Ag2HgPbS2TeSe (P1)

This crystal was derived from Ag2HgSnS2Se2 (C2) by replacing 50% of the Se by Te in an ordered pattern, then replacing Sn by Pb.

Method
Structure relaxed by r2SCAN in our DFT code. Also run on that structure: BLYP (VASP). Relaxed separately: PBEsol (our DFT code) and the machine-learned potential MACE-MPA-0.

Computing times, on virtual CPUs of a shared AMD EPYC server
Method | k-points | One run
r2SCAN (our DFT code) | 7×7×7 | 2.7 min on 2 CPUs
PBEsol (our DFT code) | 7×7×7 | 3.8 min on 1 CPU
BLYP (VASP) | 7×7×7 | not given
LAK (VASP) | 7×7×7 | not given
TASK (VASP) | 7×7×7 | not given
HSE06 (our DFT code) | 7×7×7 | 2.1 min on 12 CPUs
MACE-MPA-0 | n/a | under 1 s on 1 CPU
One run is the wall time to compute the 8-atom cell from scratch, at fixed geometry with those k-points, plus any analysis of its bands, orbitals and charges, which differs between methods.

The formation energy's elemental references include the S8 molecule. The density of states is a broadened average over interpolated bands, and can be 20% or more from the value at the Fermi level itself.

Structure
Triclinic, P1 (No. 1), with a = 6.042 Å, b = 6.102 Å, c = 7.472 Å, α = 113.1°, β = 113.7°, γ = 90.9°
S (0.374, 0.361, 0.236), (0.121, 0.627, 0.748)
Te (0.894, 0.887, 0.282)
Se (0.615, 0.121, 0.728)
Ag (0.265, 0.308, 0.509), (0.730, 0.713, 0.512)
Pb (0.015, 0.489, 0.994)
Hg (0.500, 0.994, 0.991)

Stability
At 0 K, r2SCAN finds no imaginary vibration at the zone centre.

Properties
Property | r2SCAN | PBEsol | MACE-MPA-0 | BLYP
Formation energy (eV/atom) | −0.183 | −0.100 | −0.119 | n/a
Volume per atom (Å³) | 28.36 | 27.47 | 29.30 | n/a
Bulk modulus (GPa) | n/a | n/a | 40 | n/a
Density of states at E_F (states/eV per atom) | 0.15 | 0.27 | n/a | 0.22
Highest phonon at Γ (cm⁻¹) | 269 | 262 | 244 | n/a

It has no band gap in r2SCAN.